LaMnCu (Imma)

This crystal was built from LaMnCo (Imma; itself made from CeRu2 by substitution) by replacing Co by Cu.

How was it computed?
GPAW relaxed the cell in PBE, with GPAW's PBE PAW data sets, plane waves to 650 eV, Gaussian smearing of 0.1 eV. That geometry also served for all-electron LDA (VWN) (FLEUR). A copy was also relaxed with the machine-learned potential MACE-MPA-0.

Computing times, on virtual CPUs of a shared server
Method | k-points | One run
PBE (GPAW) | 10×10×10 | 11 min on 8 CPUs
LDA (VWN) (FLEUR) | 10×10×10 | not given
MACE-MPA-0 | n/a | under 1 s on 1 CPU
One run is the wall time to compute the 6-atom cell from scratch, at fixed geometry with those k-points, plus any analysis of its bands, orbitals and charges, which differs between methods.

The density of states is a broadened average over interpolated bands, and can be 20% or more from the value at the Fermi level itself. The formation energy's elemental references include antiferromagnetic fcc Mn. Bulk LaMnCu was computed with parallel spins. At its relaxed geometry under PBE, one antiparallel start ends about 15 meV per magnetic atom lower, so the moment, gap and stability given are not the ground state's.

Where are the atoms?
The crystal is orthorhombic (Imma). Its primitive cell in POSCAR format:
LaMnCu
1.0
-2.7402 2.724 -3.86
2.7402 -2.724 -3.86
-2.7402 -2.724 3.86
Mn Cu La
2 2 2
Direct
0.5 0 0.5
0 0 0
0.5 0 0
0.5 0.5 0.5
0.1225 0.3725 0.75
0.8775 0.6275 0.25

What does the calculation predict?
Formation energy (eV/atom): PBE gives 0.106, MACE-MPA-0 gives 0.046
Spin moment per atom (μB): PBE gives 0.89, LDA (VWN) gives 0.85
Volume per atom (Å³): PBE gives 19.21, MACE-MPA-0 gives 18.92
Bulk modulus (GPa): MACE-MPA-0 gives 56
Density of states at E_F (states/eV per atom): PBE gives 1.26, LDA (VWN) gives 1.38

It has no band gap in PBE.

What is known of its stability?
At 0 K, MACE-MPA-0 finds no imaginary vibration in a supercell of 48 atoms. In PBE it is unstable against its elements.